Relaxed structures from a DFT study of Mn on Si's site in Si3N4 (P63/m)

They can include metastable forms, forms that only their symmetry keeps from distorting, and reference structures, such as a clean host or a free molecule. Many lattices were held, and may come from another functional.

A supercell with the defect (1 Mn, 48 N and 35 Si atoms, charge -2, net moment 5 μB), relaxed in r2SCAN:
84
Lattice="3.8027 -6.5864 5.8111 -7.6053 0 5.8111 -3.8027 -6.5864 -5.8111" pbc="T T T"
N -2.803 -8.739 -2.177
N -2.401 -4.584 -2.181
N -6.277 -6.432 -2.145
N -1.165 -11.034 -0.948
Si -3.584 -9.281 -0.721
N -5.178 -8.567 -0.721
N -8.992 -6.809 -0.746
N -1.463 -6.76 -0.734
Si -6.204 -5.439 -0.728
Si -1.589 -5.045 -0.734
N -4.782 -4.456 -0.666
N -1.381 -1.953 -0.735
Mn -0.289 -10.512 0.73
N -7.603 -8.775 0.71
N -2.795 -8.747 0.728
N 0.022 -8.561 0.743
Si -6.01 -8.106 0.733
Si -8.981 -7.72 0.729
Si -1.383 -7.703 0.732
N -6.195 -6.385 0.739
N -2.395 -4.58 0.738
Si -3.993 -3.92 0.746
N -3.804 -2.2 0.735
Si -2.218 -1.503 0.722
Si -2.465 -12.033 2.215
Si -5.426 -11.66 2.177
N -3.851 -10.988 2.156
Si -3.589 -9.281 2.177
N -5.18 -8.559 2.185
N -8.986 -6.805 2.201
N -1.479 -6.763 2.199
Si -6.21 -5.437 2.189
Si 1.405 -5.413 2.178
Si -9.17 -5.069 2.167
Si -1.58 -5.05 2.191
N -7.564 -4.39 2.225
N -4.798 -4.433 2.185
N 0.011 -4.375 2.186
Si -7.397 -2.678 2.182
Si 0.211 -2.658 2.182
N -1.379 -1.963 2.178
N -1.157 -11.051 2.406
N -6.23 -11.209 3.63
Si -7.831 -10.51 3.62
N -7.604 -8.782 3.631
N -2.802 -8.748 3.629
Si -6.016 -8.114 3.648
Si 1.561 -8.126 3.608
Si -8.985 -7.744 3.649
Si -1.389 -7.749 3.623
N -6.183 -6.381 3.643
N 1.314 -6.421 3.586
N -2.426 -4.6 3.638
Si -4.008 -3.913 3.623
N -6.584 -2.169 3.633
N -3.806 -2.212 3.607
Si -2.22 -1.536 3.641
Si -5.176 -1.16 3.626
Si -0.225 -10.532 3.655
N -0.022 -8.804 3.662
N -3.762 -10.977 5.038
Si 1.34 -5.447 5.042
Si -5.367 -11.659 5.091
Si -3.594 -9.266 5.079
N -5.16 -8.54 5.09
N -1.434 -6.801 5.084
Si -6.21 -5.411 5.083
Si -1.614 -5.076 5.09
N -7.596 -4.375 5.096
N -4.823 -4.379 5.058
N -0.045 -4.401 5.089
Si -7.4 -2.656 5.084
N -6.067 -11.257 6.535
N -2.78 -8.776 6.537
Si -6.016 -8.059 6.538
Si -1.385 -7.751 6.533
N 1.369 -6.379 6.534
N -6.1 -6.316 6.528
N -2.458 -4.634 6.529
Si -4.02 -3.901 6.515
N -6.592 -2.15 6.537
N -4.813 -4.384 7.947
N -5.159 -8.538 7.988
N -1.426 -6.802 7.981

A supercell with the defect (1 Mn, 120 N and 89 Si atoms, charge -2, net moment 5 μB), relaxed in r2SCAN:
210
Lattice="0 -13.1728 0 -11.408 -6.5864 0 0 0 -14.5277" pbc="T T T"
N -9.875 -17.847 -13.801
N -6.581 -15.369 -13.801
N -3.807 -15.367 -13.801
N -11.38 -15.139 -13.801
Si -9.813 -14.64 -13.801
Si -5.194 -14.336 -13.801
N -2.438 -12.959 -13.801
N -9.894 -12.891 -13.801
N -6.279 -11.229 -13.801
Si -7.834 -10.48 -13.801
Mn -0.292 -10.505 -13.802
N -7.604 -8.772 -13.801
N -10.395 -8.737 -13.801
N -2.795 -8.746 -13.801
Si -6.009 -8.106 -13.801
Si -8.981 -7.718 -13.801
Si -1.382 -7.704 -13.801
N -6.185 -6.38 -13.801
N -2.411 -4.585 -13.801
Si -4.002 -3.911 -13.801
Si -2.22 -1.494 -13.801
Si -9.175 -18.243 -12.358
Si -5.429 -11.663 -12.353
N -3.859 -10.986 -12.352
Si -3.585 -9.281 -12.353
Si -7.397 -15.853 -12.345
N -8.957 -15.114 -12.347
N -5.239 -13.389 -12.348
Si -10.015 -11.992 -12.348
Si -2.466 -12.026 -12.311
N -8.634 -10.949 -12.331
Si -11.203 -9.242 -12.348
N -5.18 -8.564 -12.347
N -8.979 -6.808 -12.325
N -1.47 -6.761 -12.328
Si -6.211 -5.433 -12.344
Si -1.593 -5.05 -12.341
N -7.568 -4.392 -12.298
N -4.797 -4.431 -12.35
N 0 -4.374 -12.342
N -1.383 -1.956 -12.344
N -1.167 -11.031 -12.121
N -10.017 -17.785 -10.886
N -6.583 -15.353 -10.887
Si -9.827 -14.697 -10.911
Si -5.188 -14.332 -10.894
N -10 -12.96 -10.901
N -2.492 -13.011 -10.858
N -6.249 -11.218 -10.887
Si -7.816 -10.489 -10.884
Si -0.226 -10.521 -10.875
N -10.392 -8.755 -10.888
N -7.596 -8.782 -10.867
N -0.006 -8.784 -10.867
N -2.805 -8.745 -10.89
Si -6.004 -8.111 -10.895
Si -8.979 -7.744 -10.887
Si -1.387 -7.745 -10.904
N -6.176 -6.388 -10.889
N -2.419 -4.592 -10.881
Si -4.014 -3.923 -10.893
N -3.819 -2.214 -10.892
Si -2.233 -1.531 -10.887
Si -9.196 -18.239 -9.447
Si -7.398 -15.851 -9.445
N -8.977 -15.136 -9.445
N -5.225 -13.383 -9.437
Si -10.028 -12.022 -9.446
Si -2.414 -12.023 -9.443
Si -5.391 -11.658 -9.445
N -8.629 -10.996 -9.434
N -3.801 -10.979 -9.437
N -1.004 -11.021 -9.387
Si -11.202 -9.261 -9.442
Si -3.59 -9.264 -9.445
N -5.18 -8.568 -9.436
N -9.008 -6.795 -9.432
N -1.412 -6.793 -9.439
Si -6.224 -5.437 -9.442
Si -1.59 -5.071 -9.441
N -7.599 -4.396 -9.424
N -4.816 -4.424 -9.437
N 0.001 -4.392 -9.435
N -1.379 -1.977 -9.437
N -10.015 -17.786 -7.981
N -11.404 -15.373 -7.977
N -6.586 -15.354 -7.988
Si -9.814 -14.697 -7.994
Si -5.188 -14.332 -7.991
N -9.999 -12.97 -7.99
N -2.404 -12.974 -7.981
N -6.23 -11.207 -7.988
Si -7.815 -10.504 -7.988
Si -0.199 -10.509 -7.976
N -10.392 -8.762 -7.987
N -7.606 -8.789 -7.981
N -2.785 -8.76 -7.988
Si -6.014 -8.115 -7.99
Si -8.986 -7.745 -7.988
Si -1.377 -7.748 -7.992
N -6.191 -6.39 -7.987
N -2.426 -4.619 -7.986
Si -4.01 -3.917 -7.99
N -3.806 -2.201 -7.988
Si -2.215 -1.519 -7.989
Si -9.184 -18.243 -6.537
Si -7.393 -15.852 -6.537
N -8.974 -15.141 -6.537
N -5.217 -13.383 -6.537
Si -10.027 -12.024 -6.537
Si -2.415 -12.022 -6.537
Si -5.39 -11.657 -6.537
N -8.623 -11.005 -6.537
N -3.799 -10.98 -6.537
N -1.011 -11.007 -6.537
Si -11.201 -9.263 -6.537
Si -3.589 -9.264 -6.537
N -5.178 -8.565 -6.537
N -9.01 -6.797 -6.537
N -1.407 -6.796 -6.537
Si -6.218 -5.439 -6.537
Si -1.59 -5.074 -6.537
N -7.593 -4.397 -6.538
N -4.815 -4.42 -6.537
N 0.001 -4.395 -6.537
N -1.378 -1.976 -6.537
N -10.015 -17.786 -5.094
N -11.404 -15.373 -5.097
N -6.586 -15.354 -5.086
Si -9.814 -14.697 -5.081
Si -5.188 -14.332 -5.084
N -9.999 -12.97 -5.084
N -2.404 -12.974 -5.093
N -6.23 -11.207 -5.086
Si -7.815 -10.504 -5.087
Si -0.199 -10.509 -5.099
N -10.392 -8.762 -5.087
N -7.607 -8.789 -5.093
N -2.785 -8.76 -5.087
Si -6.014 -8.115 -5.085
Si -8.986 -7.745 -5.086
Si -1.377 -7.748 -5.082
N -6.191 -6.39 -5.087
N -2.426 -4.619 -5.088
Si -4.01 -3.917 -5.084
N -3.806 -2.201 -5.086
Si -2.215 -1.519 -5.086
N -1.004 -11.021 -3.687
N -7.599 -4.396 -3.65
Si -9.196 -18.239 -3.628
Si -7.398 -15.851 -3.63
N -8.977 -15.136 -3.629
N -5.226 -13.383 -3.637
Si -10.028 -12.022 -3.629
Si -2.414 -12.023 -3.632
Si -5.391 -11.658 -3.63
N -8.629 -10.996 -3.64
N -3.801 -10.979 -3.638
Si -11.202 -9.261 -3.632
Si -3.59 -9.264 -3.63
N -5.18 -8.568 -3.638
N -9.008 -6.795 -3.642
N -1.412 -6.793 -3.636
Si -6.224 -5.437 -3.633
Si -1.59 -5.071 -3.634
N -4.816 -4.424 -3.637
N 0.001 -4.392 -3.64
N -1.379 -1.977 -3.637
N -10.017 -17.785 -2.188
N -6.583 -15.353 -2.187
Si -9.827 -14.697 -2.164
Si -5.188 -14.332 -2.181
N -10 -12.96 -2.174
N -2.493 -13.011 -2.216
N -6.249 -11.218 -2.188
Si -7.816 -10.489 -2.191
Si -0.226 -10.521 -2.2
N -10.392 -8.755 -2.187
N -7.596 -8.782 -2.207
N -0.006 -8.784 -2.208
N -2.805 -8.745 -2.185
Si -6.004 -8.111 -2.179
Si -8.979 -7.744 -2.187
Si -1.387 -7.745 -2.17
N -6.177 -6.388 -2.185
N -2.419 -4.592 -2.193
Si -4.014 -3.923 -2.181
N -3.819 -2.214 -2.182
Si -2.233 -1.531 -2.187
N -1.167 -11.031 -0.954
Si -2.466 -12.026 -0.763
N -7.568 -4.392 -0.777
Si -9.175 -18.243 -0.716
Si -7.397 -15.853 -0.73
N -8.957 -15.114 -0.728
N -5.239 -13.389 -0.727
Si -10.015 -11.992 -0.727
Si -5.429 -11.663 -0.722
N -3.859 -10.986 -0.722
N -8.634 -10.949 -0.743
Si -3.585 -9.281 -0.722
Si -11.203 -9.242 -0.726
N -5.18 -8.564 -0.727
N -8.98 -6.808 -0.75
N -1.47 -6.761 -0.746
Si -6.211 -5.433 -0.73
Si -1.593 -5.05 -0.733
N -4.797 -4.431 -0.725
N 0 -4.374 -0.732
N -1.383 -1.956 -0.731

A supercell with the defect (1 Mn, 48 N and 35 Si atoms, charge -2, net moment 5 μB), relaxed in HSE06:
84
Lattice="3.7991 -6.5802 5.8041 -7.5982 0 5.8041 -3.7991 -6.5802 -5.8041" pbc="T T T"
N -2.8 -8.733 -2.174
N -2.402 -4.582 -2.179
N -6.274 -6.433 -2.141
N -1.173 -11.027 -0.954
Si -3.578 -9.278 -0.72
N -5.172 -8.564 -0.719
N -8.982 -6.806 -0.745
N -1.464 -6.755 -0.733
Si -6.201 -5.44 -0.726
Si -1.59 -5.04 -0.733
N -4.779 -4.458 -0.662
N -1.379 -1.956 -0.735
Mn -0.295 -10.503 0.73
N -7.596 -8.77 0.709
N -2.791 -8.743 0.727
N 0.023 -8.547 0.743
Si -6.004 -8.105 0.732
Si -8.971 -7.715 0.728
Si -1.383 -7.695 0.731
N -6.191 -6.384 0.738
N -2.394 -4.577 0.738
Si -3.992 -3.919 0.746
N -3.801 -2.202 0.734
Si -2.216 -1.507 0.721
Si -2.469 -12.029 2.215
Si -5.424 -11.651 2.175
N -3.85 -10.982 2.154
Si -3.584 -9.277 2.175
N -5.175 -8.556 2.183
N -8.975 -6.802 2.2
N -1.481 -6.757 2.197
Si -6.206 -5.438 2.187
Si 1.401 -5.412 2.175
Si -9.161 -5.067 2.166
Si -1.58 -5.046 2.189
N -7.556 -4.389 2.224
N -4.795 -4.434 2.183
N 0.011 -4.374 2.184
Si -7.388 -2.679 2.179
Si 0.213 -2.659 2.179
N -1.377 -1.965 2.175
N -1.166 -11.045 2.411
N -6.228 -11.202 3.626
Si -7.829 -10.503 3.613
N -7.597 -8.779 3.627
N -2.799 -8.742 3.625
Si -6.01 -8.113 3.643
Si 1.558 -8.126 3.603
Si -8.975 -7.739 3.646
Si -1.387 -7.743 3.618
N -6.179 -6.381 3.639
N 1.308 -6.422 3.58
N -2.426 -4.597 3.634
Si -4.007 -3.912 3.618
N -6.577 -2.17 3.629
N -3.803 -2.214 3.602
Si -2.218 -1.542 3.637
Si -5.169 -1.161 3.621
Si -0.23 -10.527 3.654
N -0.024 -8.801 3.659
N -3.758 -10.971 5.031
Si 1.333 -5.448 5.033
Si -5.361 -11.651 5.085
Si -3.589 -9.262 5.073
N -5.155 -8.536 5.084
N -1.433 -6.797 5.078
Si -6.207 -5.41 5.077
Si -1.615 -5.074 5.084
N -7.591 -4.374 5.09
N -4.821 -4.378 5.051
N -0.048 -4.401 5.083
Si -7.391 -2.657 5.077
N -6.059 -11.254 6.527
N -2.777 -8.771 6.53
Si -6.009 -8.053 6.53
Si -1.383 -7.746 6.525
N 1.366 -6.378 6.526
N -6.092 -6.313 6.52
N -2.459 -4.634 6.521
Si -4.02 -3.9 6.506
N -6.585 -2.15 6.529
N -4.812 -4.383 7.935
N -5.153 -8.534 7.978
N -1.426 -6.797 7.971

A supercell with the defect (1 Mn, 48 N and 35 Si atoms, charge -2, net moment 5 μB), relaxed in PBEsol:
84
Lattice="3.8129 -6.6042 5.8211 -7.6259 0 5.8211 -3.8129 -6.6042 -5.8211" pbc="T T T"
N -2.801 -8.761 -2.18
N -6.297 -6.462 -2.153
N -2.415 -4.592 -2.185
N -1.176 -11.06 -0.929
Si -3.582 -9.312 -0.722
N -5.187 -8.604 -0.723
N -9.016 -6.817 -0.745
N -1.459 -6.774 -0.733
Si -6.229 -5.465 -0.732
Si -1.598 -5.052 -0.734
N -4.805 -4.474 -0.674
N -1.377 -1.971 -0.736
Mn -0.3 -10.546 0.731
N -7.626 -8.801 0.711
N -2.801 -8.764 0.729
N 0.019 -8.615 0.745
Si -6.023 -8.143 0.733
Si -8.998 -7.734 0.73
Si -1.38 -7.726 0.733
N -6.217 -6.415 0.737
N -2.41 -4.589 0.739
Si -4.017 -3.934 0.745
N -3.816 -2.212 0.736
Si -2.221 -1.525 0.723
Si -2.48 -12.078 2.214
Si -5.447 -11.683 2.181
N -3.861 -11.021 2.158
Si -3.588 -9.311 2.181
N -5.189 -8.595 2.19
N -9.009 -6.813 2.204
N -1.475 -6.777 2.2
Si -6.237 -5.465 2.192
Si 1.401 -5.44 2.185
Si -9.203 -5.071 2.17
Si -1.588 -5.058 2.194
N -4.824 -4.452 2.188
N -7.588 -4.405 2.228
N 0.011 -4.391 2.192
Si -7.405 -2.69 2.186
Si 0.224 -2.671 2.186
N -1.376 -1.982 2.181
N -1.166 -11.081 2.391
N -6.255 -11.233 3.637
Si -7.862 -10.536 3.635
N -7.626 -8.808 3.636
N -2.799 -8.771 3.636
Si 1.57 -8.163 3.615
Si -1.384 -7.763 3.629
N 1.317 -6.451 3.598
N -6.205 -6.413 3.649
N -2.441 -4.608 3.644
Si -4.033 -3.926 3.629
N -6.591 -2.176 3.639
N -3.818 -2.221 3.613
Si -2.222 -1.556 3.647
Si -5.183 -1.155 3.632
Si -0.235 -10.56 3.654
N -0.022 -8.831 3.671
Si -6.029 -8.151 3.654
Si -9.002 -7.758 3.656
N -3.775 -11.011 5.047
Si -5.389 -11.679 5.101
Si -3.592 -9.296 5.088
N -5.168 -8.575 5.099
N -1.435 -6.813 5.093
Si 1.336 -5.473 5.056
Si -6.237 -5.44 5.094
Si -1.624 -5.082 5.099
N -7.618 -4.391 5.106
N -4.849 -4.398 5.069
N -0.046 -4.417 5.099
Si -7.408 -2.669 5.093
N -6.107 -11.269 6.546
N -2.777 -8.802 6.549
Si -1.381 -7.766 6.544
N -6.125 -6.352 6.543
N 1.363 -6.414 6.545
N -2.474 -4.642 6.541
Si -4.046 -3.912 6.529
N -6.599 -2.158 6.549
Si -6.032 -8.101 6.55
N -5.166 -8.572 8.002
N -1.428 -6.812 7.995
N -4.838 -4.4 7.967
